Relaxed structures: CdCl2

In CdCl2, every Cd atom was replaced by Ca, Mn, Zn or Hg. Each began in the structure of CdCl2, and the atoms and the lattice relaxed within its symmetry.

CdCl2 (R-3m), relaxed in rev-vdW-DF2 (VASP):
{"group": "R-3m", "cell": {"a": 3.859, "c": 17.473}, "sites": [["Cd", "3a", 0, 0, 0], ["Cl", "6c", 0, 0, 0.2505]]}

HgCl2 (R-3m), unstable to distortion according to a learned potential, relaxed in rev-vdW-DF2 (VASP):
{"group": "R-3m", "cell": {"a": 3.936, "c": 17.359}, "sites": [["Cl", "6c", 0, 0, 0.2484], ["Hg", "3a", 0, 0, 0]]}

MnCl2 (R-3m), held on the lattice of CdCl2, spin-polarized, relaxed in rev-vdW-DF2 (VASP):
{"group": "R-3m", "cell": {"a": 3.859, "c": 17.47}, "sites": [["Cl", "6c", 0, 0, 0.2583], ["Mn", "3a", 0, 0, 0]]}
